Relaxed structures: Mo2CoAl

One point defect at a time was put into Mo2CoAl: Mo vacancy (next to 4 Al and 4 Mo); Mo vacancy (next to 4 Co and 4 Mo). The perfect cell has 32 atoms. Its lattice was held, and the atoms relaxed.

A neutral Mo vacancy (next to 4 Co and 4 Mo) in Mo2CoAl (F-43m), 32-atom cell, relaxed in PBE (GPAW):
{"group": "F-43m", "cell": {"a": 12.183}, "sites": [["Al", "4a", 0, 0, 0], ["Al", "4b", 0, 0, 0.5], ["Al", "24g", 0.0026, 0.25, 0.25], ["Co", "16e", 0.1195, 0.1195, 0.8805], ["Co", "16e", 0.1239, 0.1239, 0.3761], ["Mo", "4c", 0.25, 0.25, 0.25], ["Mo", "16e", 0.1252, 0.1252, 0.1252], ["Mo", "16e", 0.1352, 0.1352, 0.6352], ["Mo", "24f", 0, 0, 0.2513]]}
